Crystal record: Ca3IrSn3 (C2/m)

The starting structure is a calculated one from the Alexandria database (agm005936013).

How was it computed?
Our DFT code relaxed the cell in r2SCAN, with our DFT code's soft PAW datasets, plane waves to 500 eV, Gaussian smearing of 0.1 eV. That geometry also served for the hybrid HSE06 (our DFT code). A copy was also relaxed with PBEsol (our DFT code).

Computing times, on virtual CPUs of a shared AMD EPYC server
Method | k-points | One run
r2SCAN (our DFT code) | 8×8×3 | 2.6 min on 2 CPUs
r2SCAN (VASP) | 8×8×3 | not given
PBEsol (our DFT code) | 8×8×3 | 2.6 min on 2 CPUs
HSE06 (our DFT code) | 8×8×3 | 2.2 min on 16 CPUs
One run is the wall time to compute the 14-atom cell from scratch, at fixed geometry with those k-points, plus any analysis of its bands, orbitals and charges, which differs between methods.

HSE06 tends to make a metal's bands too wide and its moments too large, so a GGA is often nearer to measurement. The density of states is a broadened average over interpolated bands, and can be 20% or more from the value at the Fermi level itself.

Where are the atoms?
The crystal is monoclinic (C2/m). Its primitive cell in fractional coordinates:
a, b, c = 6.086, 6.086, 15.266 Å; α, β, γ = 107.69°, 107.69°, 44.43°
Ca 0.0217 0.0217 0.3849
Ca 0.9783 0.9783 0.6151
Ca 0.0986 0.0986 0.9188
Ca 0.9014 0.9014 0.0812
Ca 0.2408 0.2408 0.24
Ca 0.7592 0.7592 0.76
Sn 0.3431 0.3431 0.4622
Sn 0.6569 0.6569 0.5378
Sn 0.3838 0.3838 0.9226
Sn 0.6162 0.6162 0.0774
Sn 0.4662 0.4662 0.7599
Sn 0.5338 0.5338 0.2401
Ir 0.2575 0.2575 0.6112
Ir 0.7425 0.7425 0.3888

What is known of its stability?
At 0 K, PBEsol finds no imaginary vibration at the zone centre.

What does the calculation predict?
Property | r2SCAN | HSE06 | PBEsol
Formation energy (eV/atom) | −0.712 | n/a | −0.659
Volume per atom (Å³) | 26.71 | n/a | 25.98
Density of states within 0.4 eV of E_F (states/eV per atom) | 0.40 | 0.34 | 0.45
Highest phonon at Γ (cm⁻¹) | n/a | n/a | 204

It has no band gap in r2SCAN, and the states at the Fermi level are mainly Sn p and Ir d. It has none in HSE06 either.